Ta5Sn2 (C2/m)

This crystal was built from Nb5Sn2 (C2/m) by replacing Nb by Ta.

How was it computed?
Structure relaxed by r2SCAN in the program VASP. Relaxed separately: PBEsol (GPAW) and the machine-learned potential MACE-MPA-0.

Computing times, on virtual CPUs of a shared Intel Xeon server
Method | k-points | One run
r2SCAN (VASP) | 11×11×5 | not given
r2SCAN (GPAW) | 11×11×5 | 6.7 min on 8 CPUs
PBEsol (GPAW) | 11×11×5 | 3.2 min on 8 CPUs
MACE-MPA-0 | n/a | under 1 s on 1 CPU
One run is the wall time to compute the 7-atom cell from scratch, at fixed geometry with those k-points, plus any analysis of its bands, orbitals and charges, which differs between methods.

The density of states is a broadened average over interpolated bands, and can be 20% or more from the value at the Fermi level itself.

Where are the atoms?
The crystal is monoclinic (C2/m). Its primitive cell in JSON:
{"lattice_angstrom": [[4.928, -1.7844, 0.0127], [4.928, 1.7844, 0.0127], [-0.5849, 0.0, 7.5034]], "species": ["Ta", "Ta", "Ta", "Ta", "Ta", "Sn", "Sn"], "fractional": [[0.0, 0.0, 0.0], [0.1424, 0.1424, 0.4253], [0.8576, 0.8576, 0.5747], [0.2982, 0.2982, 0.8608], [0.7018, 0.7018, 0.1392], [0.4198, 0.4198, 0.2785], [0.5802, 0.5802, 0.7215]]}

What is known of its stability?
At 0 K, MACE-MPA-0 finds no imaginary vibration in a supercell of 56 atoms.

What does the calculation predict?
Property | r2SCAN | PBEsol | MACE-MPA-0
Formation energy (eV/atom) | −0.021 | −0.044 | 0.013
Volume per atom (Å³) | 18.86 | 18.48 | 18.90
Bulk modulus (GPa) | n/a | n/a | 190
Density of states at E_F (states/eV per atom) | 0.54 | 0.60 | n/a

It has no band gap in r2SCAN, and the states at the Fermi level are mainly Ta d.